Computed properties of Mg3Hf2ZrIr3Al3 (Imm2)

Mg3Hf2ZrIr3Al3 was built from MgZrIrAl (F-43m) by replacing 66.7% of the Zr by Hf in an ordered pattern.

How was it computed?
HSE06: hybrid DFT (our DFT code), gave the structure
r2SCAN: meta-GGA DFT (our DFT code), relaxed for itself
PET-OMAD-S: machine-learned potential, relaxed for itself

Computing times, on virtual CPUs of a shared AMD EPYC server
Method | k-points | One run
HSE06 (our DFT code) | 4×4×4 | 89 s on 2 CPUs
r2SCAN (our DFT code) | 6×6×6 | 2 min on 1 CPU
r2SCAN+D3(BJ)-ATM (our DFT code) | 6×6×6 | 74 s on 1 CPU
PBE0 (our DFT code) | 4×4×4 | 2 min on 2 CPUs
G0W0@HSE06 (VASP) | 2×2×2 | not given
evGW0@r2SCAN (VASP) | 2×2×2 | not given
PET-OMAD-S | n/a | under 1 s on 1 CPU
One run is the wall time to compute the 12-atom cell from scratch, at fixed geometry with those k-points, plus any analysis of its bands, orbitals and charges, which differs between methods. Semilocal runs correct the energies, forces and stresses of HSE06 (our DFT code) and PBE0 (our DFT code) for a coarse k-mesh, and a single run's time leaves them out.

Spin-orbit coupling is left out of the properties listed below, though the crystal holds Ir. The HSE06 k-mesh is coarse, which can put its gap about 0.05 eV off.

What does the calculation predict?
Property | HSE06 | r2SCAN | PET-OMAD-S
Band gap (eV) | 1.50 | 1.20 | n/a
Formation energy (eV/atom) | −0.765 | −0.714 | −0.570
Volume per atom (Å³) | 16.30 | 16.38 | 16.32
Bulk modulus (GPa) | n/a | n/a | 143

In HSE06 the gap is indirect. The self-consistent evGW0@r2SCAN in the program VASP gives a band gap of 1.56 eV. PBE0 typically makes a semiconductor's gap 0.5 eV too wide. The hybrid PBE0 in our DFT code disagrees on the band gap, giving 2.16 eV.

What is known of its stability?
At 0 K, HSE06 finds no imaginary vibration at the zone centre.

Where are the atoms?
The crystal is orthorhombic (Imm2). Its primitive cell in fractional coordinates:
a, b, c = 4.518, 6.39, 7.825 Å; α, β, γ = 114.1°, 106.78°, 90°
Mg 0.0002 0.0006 0.0004
Mg 0.3331 0.3335 0.6662
Mg 0.6667 0.666 0.3333
Al 0.834 0.5841 0.6679
Al 0.1667 0.9165 0.3333
Al 0.4994 0.2495 0.9987
Hf 0.5001 0.75 0.0001
Hf 0.8333 0.0832 0.6665
Zr 0.1667 0.4167 0.3333
Ir 0.6667 0.165 0.3333
Ir 0.9993 0.5001 0.9987
Ir 0.334 0.8348 0.668